Relaxed structures: TaBGe2

In TaBGe2, every Ge atom was replaced by Si, Sn or Pb. Each began in the structure of TaBGe2, and the atoms and the lattice relaxed within its symmetry.

TaBGe2 (P3m1), relaxed in rSCAN (VASP):
{"group": "P3m1", "cell": {"a": 3.781, "c": 5.541}, "sites": [["B", "1b", "1/3", "2/3", 0.2883], ["Ge", "1b", "1/3", "2/3", 0.6799], ["Ge", "1c", "2/3", "1/3", 0.9043], ["Ta", "1c", "2/3", "1/3", 0.3775]]}

TaBSi2 (P3m1), relaxed in PBEsol (VASP):
{"group": "P3m1", "cell": {"a": 3.45, "c": 5.27}, "sites": [["B", "1b", "1/3", "2/3", 0.1438], ["Si", "1b", "1/3", "2/3", 0.7146], ["Si", "1c", "2/3", "1/3", 0.9625], ["Ta", "1c", "2/3", "1/3", 0.429]]}

TaBSi2 (P3m1), relaxed in rSCAN (VASP):
{"group": "P3m1", "cell": {"a": 3.472, "c": 5.251}, "sites": [["B", "1b", "1/3", "2/3", 0.1391], ["Si", "1b", "1/3", "2/3", 0.7157], ["Si", "1c", "2/3", "1/3", 0.9627], ["Ta", "1c", "2/3", "1/3", 0.4324]]}

TaBSn2 (P3m1), unstable to distortion according to a learned potential, relaxed in PBEsol (VASP):
{"group": "P3m1", "cell": {"a": 3.859, "c": 6.3}, "sites": [["B", "1b", "1/3", "2/3", 0.2814], ["Sn", "1b", "1/3", "2/3", 0.6587], ["Sn", "1c", "2/3", "1/3", 0.9402], ["Ta", "1c", "2/3", "1/3", 0.3698]]}

TaBSn2 (P3m1), unstable to distortion according to a learned potential, relaxed in rSCAN (VASP):
{"group": "P3m1", "cell": {"a": 3.918, "c": 6.296}, "sites": [["B", "1b", "1/3", "2/3", 0.2879], ["Sn", "1b", "1/3", "2/3", 0.6603], ["Sn", "1c", "2/3", "1/3", 0.9336], ["Ta", "1c", "2/3", "1/3", 0.3682]]}

TaBSi2 (P3m1), held on the lattice of TaBGe2, relaxed in r2SCAN (VASP):
{"group": "P3m1", "cell": {"a": 3.78, "c": 5.533}, "sites": [["B", "1b", "1/3", "2/3", 0.3015], ["Si", "1b", "1/3", "2/3", 0.6809], ["Si", "1c", "2/3", "1/3", 0.8873], ["Ta", "1c", "2/3", "1/3", 0.3803]]}

TaBSi2 (P3m1), held on the lattice of TaBGe2, relaxed in PBEsol (VASP):
{"group": "P3m1", "cell": {"a": 3.744, "c": 5.489}, "sites": [["B", "1b", "1/3", "2/3", 0.2875], ["Si", "1b", "1/3", "2/3", 0.6796], ["Si", "1c", "2/3", "1/3", 0.8985], ["Ta", "1c", "2/3", "1/3", 0.3843]]}

TaBSi2 (P3m1), held on the lattice of TaBGe2, relaxed in rSCAN (VASP):
{"group": "P3m1", "cell": {"a": 3.781, "c": 5.54}, "sites": [["B", "1b", "1/3", "2/3", 0.3027], ["Si", "1b", "1/3", "2/3", 0.6811], ["Si", "1c", "2/3", "1/3", 0.8866], ["Ta", "1c", "2/3", "1/3", 0.3796]]}
